Computed properties of YScNb3C4 (Cm)

This crystal was modelled from Sc2Nb3C4 (C2/m) by replacing 50% of the Sc by Y in an ordered pattern.

r2SCAN: meta-GGA DFT (our DFT code), gave the structure
HSE06: hybrid DFT (our DFT code), at the r2SCAN geometry
PBEsol: plane-wave DFT (our DFT code), relaxed for itself
PET-OMAD-S: machine-learned potential, relaxed for itself

Computing times, on virtual CPUs of a shared AMD EPYC server
Method | k-points | One run
r2SCAN (our DFT code) | 11×11×11 | 2.7 min on 2 CPUs
r2SCAN (GPAW) | 11×11×11 | not given
PBEsol (our DFT code) | 11×11×11 | 3.1 min on 1 CPU
MS1 (VASP) | 11×11×11 | not given
r2SCAN+SOC (our DFT code) | 11×11×11 | 1.9 min on 8 CPUs
HSE06 (our DFT code) | 10×10×10 | 84 s on 16 CPUs
PET-OMAD-S | n/a | under 1 s on 1 CPU
One run is the wall time to compute the 9-atom cell from scratch, at fixed geometry with those k-points, plus any analysis of its bands, orbitals and charges, which differs between methods.

The formation energy's elemental references include diamond-cubic C. HSE06 tends to make a metal's bands too wide and its moments too large, so a GGA is often nearer to measurement. The density of states is a broadened average over interpolated bands, and can be 20% or more from the value at the Fermi level itself. The k-mesh alone can make changes of about 3% in the density of states, so its trend here is hardly resolved.

The crystal is monoclinic (Cm). Its primitive cell in extended XYZ format, in Å:
9
Lattice="0 -3.2085 0 -5.3323 1.6043 -0.0247 -1.4973 1.6043 -7.1506" pbc="T T T"
C -5.835 0 -5.138
C -1.096 0 -2.072
C -2.976 0 -6.477
C -3.84 0 -0.632
Y -4.856 0 -2.866
Sc -1.897 0 -4.392
Nb -1.499 -1.604 -7.129
Nb -2.358 -1.604 -1.258
Nb -4.458 1.604 -5.887

Method | Formation energy (eV/atom) | Volume per atom (Å³) | Bulk modulus (GPa) | Density of states within 0.4 eV of E_F (states/eV per atom)
r2SCAN | −0.730 | 13.58 | n/a | 0.32
HSE06 | n/a | n/a | n/a | 0.26
PBEsol | −0.643 | 13.23 | n/a | 0.35
PET-OMAD-S | −0.632 | 13.28 | 173 | n/a

It has no band gap in r2SCAN. It has none in HSE06 either.

At 0 K, PET-OMAD-S finds no imaginary vibration in a supercell of 72 atoms. Its r2SCAN energy of mixing from Sc2Nb3C4 and Y2Nb3C4 in the C2/m structure is +11 meV/atom.